HfScSi (Ima2)

HfScSi was modelled from Hf2Si (I4/mcm) by replacing 50% of the Hf by Zr in an ordered pattern, then replacing Zr by Sc.

How was it computed?
r2SCAN: meta-GGA DFT, gave the structure
HSE06: hybrid DFT, relaxed for itself
PBEsol: plane-wave DFT, relaxed for itself
PET-OMat-S: machine-learned potential, relaxed for itself

Computing times, on virtual CPUs of a shared AMD EPYC server
Method | k-points | One run
r2SCAN | 9×9×9 | 1.9 min on 1 CPU
PBEsol | 9×9×9 | 67 s on 1 CPU
HSE06 | 7×7×7 | 66 s on 6 CPUs
PET-OMat-S | n/a | under 1 s on 1 CPU
One run is the wall time to compute the 6-atom cell from scratch, at fixed geometry with those k-points, plus any analysis of its bands, orbitals and charges, which differs between methods.

HSE06 tends to make a metal's bands too wide and its moments too large, so a GGA is often nearer to measurement. The density of states is a broadened average over interpolated bands, and can be 20% or more from the value at the Fermi level itself.

Where are the atoms?
Orthorhombic, Ima2 (No. 46), with a = 5.232 Å, b = 6.619 Å, c = 6.647 Å
Si 4a (0, 0, 0.254)
Hf 4b (1/4, 0.661, 0.089)
Sc 4b (1/4, 0.345, 0.408)

What does the calculation predict?
Property | r2SCAN | HSE06 | PBEsol | PET-OMat-S
Formation energy (eV/atom) | −0.637 | −0.652 | −0.652 | −0.613
Volume per atom (Å³) | 19.19 | 19.30 | 18.70 | 19.26
Bulk modulus (GPa) | n/a | n/a | 114 | 101
Density of states at E_F (states/eV per atom) | 1.01 | 0.76 | 1.13 | n/a
Shear modulus (GPa) | n/a | n/a | 68 | 63
Debye temperature from elasticity (K) | n/a | n/a | 376 | 364
Highest phonon at Γ (cm⁻¹) | 321 | 315 | 323 | 307

It has no band gap in r2SCAN, and the states at the Fermi level are mainly Hf d and Sc d. It has none in HSE06 either.

What is known of its stability?
At 0 K, r2SCAN finds no imaginary vibration at the zone centre.